Computed properties of CrMoCN (P-3m1)

The starting structure is that of MoN (P6_3/mmc), with 1/2 of the N replaced by C and 1/2 of the Mo replaced by Cr in one ordered arrangement.

How was it computed?
Structure relaxed by PBEsol in the program VASP. Relaxed separately: the machine-learned potential PET-OMat-S and r2SCAN (VASP).

Computing times, on virtual CPUs of a shared Intel Xeon server
Method | k-points | One run
PBEsol (VASP) | 16×16×4 | not given
r2SCAN (VASP) | 16×16×4 | not given
r2SCAN-L (VASP) | 16×16×4 | not given
HSE06 (VASP) | 9×9×2 | not given
RPA@PBEsol (VASP) | n/a | not given
PET-OMat-S | n/a | under 1 s on 1 CPU
PBEsol+DMFT (w2dynamics) | 16×16×4 | 30 min on 8 CPUs
One run is the wall time to compute the 8-atom cell from scratch, at fixed geometry with those k-points, plus any analysis of its bands, orbitals and charges, which differs between methods. The RPA's time for a cell covers about twenty starts of its program, on the primitive cell and several k-meshes, which count as one run. DMFT's k-points and times are for primitive cells, which can have fewer atoms, and one run covers its bands and all the iterations of its loop.

The properties listed below are for a state with no moment on Cr. The formation energy's elemental references include diamond-cubic C. The density of states is a broadened average over interpolated bands, and can be 20% or more from the value at the Fermi level itself.

Where are the atoms?
data_CrMoCN
_symmetry_space_group_name_H-M 'P-3m1'
_symmetry_Int_Tables_number 164
_cell_length_a 2.762
_cell_length_b 2.762
_cell_length_c 10.871
_cell_angle_alpha 90
_cell_angle_beta 90
_cell_angle_gamma 120
loop_
_atom_site_label
_atom_site_fract_x
_atom_site_fract_y
_atom_site_fract_z
C1 0.3333 0.6667 0.1371
N1 0.3333 0.6667 0.3666
Cr1 0 0 0.2515
Mo1 0 0 0.5
Mo2 0 0 0

What does the calculation predict?
Method | Formation energy (eV/atom) | Volume per atom (Å³) | Bulk modulus (GPa) | Density of states within 0.4 eV of E_F (states/eV per atom)
PBEsol | −0.388 | 8.98 | n/a | 0.40
PET-OMat-S | −0.299 | 9.18 | 361 | n/a
r2SCAN | n/a | 9.18 | n/a | 0.40

It has no band gap in PBEsol, and the states at the Fermi level are mainly Cr d and Mo d. Dynamical mean-field theory (PBEsol+DMFT in w2dynamics; U = 5.7 eV and J = 0.7 eV on Cr d; U = 3.7 eV and J = 0.53 eV on Mo d; a static U of 6 eV on N p) describes the paramagnet at 600 K. Such results depend on U and J, and some true Mott insulators stay metals. The paramagnet is a Fermi liquid. It has a mass enhancement of 1.2 and no large unscreened d moment.

What is known of its stability?
At 0 K, PET-OMat-S finds no imaginary vibration in a supercell of 32 atoms. The RPA's numerical error is about 5 meV per atom in a crystal with a clear gap and 15 in one without (40 in a magnetic metal), or at times three times that, so it doesn't resolve smaller differences. Its formation energies count from magnetic elements whose own energies can be 0.1 to 0.2 eV per atom off. In RPA@PBEsol (VASP), at the PBEsol geometry and so with some strain energy, this crystal's formation energy from the elements is −0.220 eV/atom.